Crystal record: AlRhF6 (R-3)

AlRhF6 was derived from RhF3 (R-3c) by replacing 50% of the Rh by Al in an ordered pattern.

How was it computed?
Our DFT code relaxed the cell in r2SCAN, with our DFT code's soft PAW datasets, plane waves to 500 eV, Gaussian smearing of 0.02 eV. That geometry also served for the hybrid HSE06 (our DFT code). A copy was also relaxed with PBEsol (VASP).

Computing times, on virtual CPUs of a shared AMD EPYC server
Method | k-points | One run
r2SCAN (our DFT code) | 6×6×6 | 22 s on 1 CPU
PBEsol (VASP) | 6×6×6 | not given
r2SCAN+D3(BJ)-ATM (our DFT code) | 6×6×6 | 12 s on 1 CPU
MVS (VASP) | 6×6×6 | not given
HSE06 (our DFT code) | 3×3×3 | 18 s on 1 CPU
HISS+SOC (our DFT code) | 3×3×3 | 1.8 min on 1 CPU
RPA@r2SCAN (VASP) | n/a | not given
One run is the wall time to compute the 8-atom cell from scratch, at fixed geometry with those k-points, plus any analysis of its bands, orbitals and charges, which differs between methods. The RPA's time for a cell covers about twenty starts of its program, on the primitive cell and several k-meshes, which count as one run.

Where are the atoms?
data_AlRhF6
_symmetry_space_group_name_H-M 'R-3'
_symmetry_Int_Tables_number 148
_cell_length_a 4.851
_cell_length_b 4.851
_cell_length_c 13.09
_cell_angle_alpha 90
_cell_angle_beta 90
_cell_angle_gamma 120
loop_
_atom_site_label
_atom_site_fract_x
_atom_site_fract_y
_atom_site_fract_z
F1 0.0181 0.3729 0.2459
Al1 0 0 0.5
Rh1 0 0 0

What is known of its stability?
At 0 K, r2SCAN finds no imaginary vibration at the zone centre. Its r2SCAN energy of mixing from RhF3 and AlF3 in the R-3c structure is +39 meV/atom. The RPA's numerical error is about 5 meV per atom in a crystal with a clear gap and 15 in one without, or at times three times that, so it doesn't resolve smaller differences. In RPA@r2SCAN (VASP), at the r2SCAN geometry, this crystal's formation energy from the elements is −2.677 eV/atom, and its energy of mixing from RhF3 and AlF3 in the R-3c structure is 27.9 meV/atom.

What does the calculation predict?
Property | Method and value
Band gap (eV) | r2SCAN gives 2.48, HSE06 gives 4.38, PBEsol gives 1.79
Formation energy (eV/atom) | r2SCAN gives −2.802, PBEsol gives −2.503
Volume per atom (Å³) | r2SCAN gives 11.11, PBEsol gives 11.18
Mean static permittivity | r2SCAN gives 5.0, PBEsol gives 5.2

In r2SCAN the gap is direct; the valence edge is mainly Rh d and F p; the conduction edge is mainly Rh d and F p. The hybrid HISS+SOC in our DFT code disagrees on the band gap, giving 5.71 eV. The Bethe-Salpeter method HSE06+BSE in the program VASP has no result, as its attraction between an electron and a hole came out nearly as large as the gap, or larger. PBEsol+DMFT in the program w2dynamics has no result, as its Monte Carlo chains stayed in different states.